Relaxed structures: Sc4AlN5

In Sc4AlN5, one Al atom in 4 was replaced by Cd or Hg. All runs used one cell of 40 atoms, in which the atoms and the lattice relaxed.

Cd substituting for Al in Sc4AlN5 (R-3m), 1 in 4, relaxed in PBEsol (VASP):
{"group": "R-3m", "cell": {"a": 6.285, "c": 38.085}, "sites": [["Al", "9e", 0, 0.5, 0], ["Cd", "3a", 0, 0, 0], ["N", "3b", 0, 0, 0.5], ["N", "6c", 0, 0, 0.098], ["N", "6c", 0, 0, 0.3033], ["N", "9d", 0, 0.5, 0.5], ["N", "18h", 0.0026, 0.5013, 0.9009], ["N", "18h", 0.0223, 0.5111, 0.3017], ["Sc", "6c", 0, 0, 0.2009], ["Sc", "6c", 0, 0, 0.3988], ["Sc", "18h", 0.0003, 0.5001, 0.6029], ["Sc", "18h", 0.0005, 0.5002, 0.7993]]}

Hg substituting for Al in Sc4AlN5 (R-3m), 1 in 4, spin-polarized, relaxed in PBEsol (VASP):
{"group": "R-3m", "cell": {"a": 6.295, "c": 38.1}, "sites": [["Al", "9e", 0, 0.5, 0], ["Hg", "3a", 0, 0, 0], ["N", "3b", 0, 0, 0.5], ["N", "6c", 0, 0, 0.0978], ["N", "6c", 0, 0, 0.303], ["N", "9d", 0, 0.5, 0.5], ["N", "18h", 0.0027, 0.5013, 0.901], ["N", "18h", 0.0267, 0.5134, 0.3019], ["Sc", "6c", 0, 0, 0.2009], ["Sc", "6c", 0, 0, 0.3996], ["Sc", "18h", 0.0004, 0.5002, 0.3973], ["Sc", "18h", 0.0008, 0.5004, 0.7994]]}
